Relaxed structures: SrNiSn3

In SrNiSn3, every Sr atom was replaced by Ca or Ba. Each began in the structure of SrNiSn3, and the atoms and the lattice relaxed within its symmetry.

SrNiSn3 (I4mm), relaxed in LDA (GPAW):
{"group": "I4mm", "cell": {"a": 4.658, "c": 10.651}, "sites": [["Ni", "2a", 0, 0, 0.6598], ["Sn", "2a", 0, 0, 0.4313], ["Sn", "4b", 0, 0.5, 0.2492], ["Sr", "2a", 0, 0, 0.9985]]}

SrNiSn3 (I4mm), relaxed in MS-B86bl (VASP):
{"group": "I4mm", "cell": {"a": 4.754, "c": 10.903}, "sites": [["Ni", "2a", 0, 0, 0.6588], ["Sn", "2a", 0, 0, 0.4302], ["Sn", "4b", 0, 0.5, 0.2495], ["Sr", "2a", 0, 0, 0]]}

SrNiSn3 (I4mm), relaxed in r2SCAN+SOC (our DFT code):
{"group": "I4mm", "cell": {"a": 4.745, "c": 10.897}, "sites": [["Ni", "2a", 0, 0, 0.6586], ["Sn", "2a", 0, 0, 0.4303], ["Sn", "4b", 0, 0.5, 0.2499], ["Sr", "2a", 0, 0, 0.9994]]}

SrNiSn3 (I4mm), relaxed in HISS+SOC (our DFT code):
{"group": "I4mm", "cell": {"a": 4.704, "c": 10.883}, "sites": [["Ni", "2a", 0, 0, 0.6585], ["Sn", "2a", 0, 0, 0.4294], ["Sn", "4b", 0, 0.5, 0.25], ["Sr", "2a", 0, 0, 0.0001]]}

CaNiSn3 (I4mm), relaxed in PBEsol (our DFT code):
{"group": "I4mm", "cell": {"a": 4.656, "c": 10.737}, "sites": [["Ca", "2a", 0, 0, 0.9952], ["Ni", "2a", 0, 0, 0.6599], ["Sn", "2a", 0, 0, 0.4336], ["Sn", "4b", 0, 0.5, 0.2497]]}

CaNiSn3 (I4mm), relaxed in LDA (GPAW):
{"group": "I4mm", "cell": {"a": 4.604, "c": 10.58}, "sites": [["Ca", "2a", 0, 0, 0.9943], ["Ni", "2a", 0, 0, 0.6608], ["Sn", "2a", 0, 0, 0.4341], ["Sn", "4b", 0, 0.5, 0.2494]]}

CaNiSn3 (I4mm), relaxed in MS-B86bl (VASP):
{"group": "I4mm", "cell": {"a": 4.694, "c": 10.832}, "sites": [["Ca", "2a", 0, 0, 0.9972], ["Ni", "2a", 0, 0, 0.659], ["Sn", "2a", 0, 0, 0.4326], ["Sn", "4b", 0, 0.5, 0.2496]]}

CaNiSn3 (I4mm), relaxed in r2SCAN+SOC (our DFT code):
{"group": "I4mm", "cell": {"a": 4.679, "c": 10.833}, "sites": [["Ca", "2a", 0, 0, 0.9954], ["Ni", "2a", 0, 0, 0.6592], ["Sn", "2a", 0, 0, 0.4333], ["Sn", "4b", 0, 0.5, 0.2501]]}

CaNiSn3 (I4mm), relaxed in HSE06 (our DFT code):
{"group": "I4mm", "cell": {"a": 4.669, "c": 10.854}, "sites": [["Ca", "2a", 0, 0, 0.9967], ["Ni", "2a", 0, 0, 0.6588], ["Sn", "2a", 0, 0, 0.4329], ["Sn", "4b", 0, 0.5, 0.2498]]}

CaNiSn3 (I4mm), relaxed in HISS+SOC (our DFT code):
{"group": "I4mm", "cell": {"a": 4.646, "c": 10.829}, "sites": [["Ca", "2a", 0, 0, 0.9976], ["Ni", "2a", 0, 0, 0.6582], ["Sn", "2a", 0, 0, 0.432], ["Sn", "4b", 0, 0.5, 0.2501]]}

BaNiSn3 (I4mm), relaxed in r2SCAN+SOC (our DFT code):
{"group": "I4mm", "cell": {"a": 4.83, "c": 10.975}, "sites": [["Ba", "2a", 0, 0, 0.0012], ["Ni", "2a", 0, 0, 0.6597], ["Sn", "2a", 0, 0, 0.4272], ["Sn", "4b", 0, 0.5, 0.25]]}

BaNiSn3 (I4mm), relaxed in HSE06 (our DFT code):
{"group": "I4mm", "cell": {"a": 4.805, "c": 10.992}, "sites": [["Ba", "2a", 0, 0, 0.0011], ["Ni", "2a", 0, 0, 0.66], ["Sn", "2a", 0, 0, 0.4273], ["Sn", "4b", 0, 0.5, 0.2498]]}

BaNiSn3 (I4mm), relaxed in HISS+SOC (our DFT code):
{"group": "I4mm", "cell": {"a": 4.783, "c": 10.956}, "sites": [["Ba", "2a", 0, 0, 0.0016], ["Ni", "2a", 0, 0, 0.6601], ["Sn", "2a", 0, 0, 0.4263], ["Sn", "4b", 0, 0.5, 0.25]]}

BaNiSn3 (I4mm), held on the lattice of SrNiSn3, relaxed in r2SCAN (our DFT code):
{"group": "I4mm", "cell": {"a": 4.745, "c": 10.905}, "sites": [["Ba", "2a", 0, 0, 0.0022], ["Ni", "2a", 0, 0, 0.6581], ["Sn", "2a", 0, 0, 0.4272], ["Sn", "4b", 0, 0.5, 0.2503]]}

BaNiSn3 (I4mm), held on the lattice of SrNiSn3, relaxed in PBEsol (our DFT code):
{"group": "I4mm", "cell": {"a": 4.71, "c": 10.8}, "sites": [["Ba", "2a", 0, 0, 0.0013], ["Ni", "2a", 0, 0, 0.6588], ["Sn", "2a", 0, 0, 0.4283], ["Sn", "4b", 0, 0.5, 0.2498]]}

BaNiSn3 (I4mm), held on the lattice of SrNiSn3, relaxed in r2SCAN+SOC (our DFT code):
{"group": "I4mm", "cell": {"a": 4.745, "c": 10.897}, "sites": [["Ba", "2a", 0, 0, 0.0021], ["Ni", "2a", 0, 0, 0.6582], ["Sn", "2a", 0, 0, 0.4272], ["Sn", "4b", 0, 0.5, 0.2503]]}

BaNiSn3 (I4mm), held on the lattice of SrNiSn3, relaxed in HSE06 (our DFT code):
{"group": "I4mm", "cell": {"a": 4.727, "c": 10.919}, "sites": [["Ba", "2a", 0, 0, 0.0021], ["Ni", "2a", 0, 0, 0.6584], ["Sn", "2a", 0, 0, 0.4272], ["Sn", "4b", 0, 0.5, 0.2501]]}

BaNiSn3 (I4mm), held on the lattice of SrNiSn3, relaxed in HISS+SOC (our DFT code):
{"group": "I4mm", "cell": {"a": 4.705, "c": 10.877}, "sites": [["Ba", "2a", 0, 0, 0.0026], ["Ni", "2a", 0, 0, 0.6585], ["Sn", "2a", 0, 0, 0.4264], ["Sn", "4b", 0, 0.5, 0.2503]]}
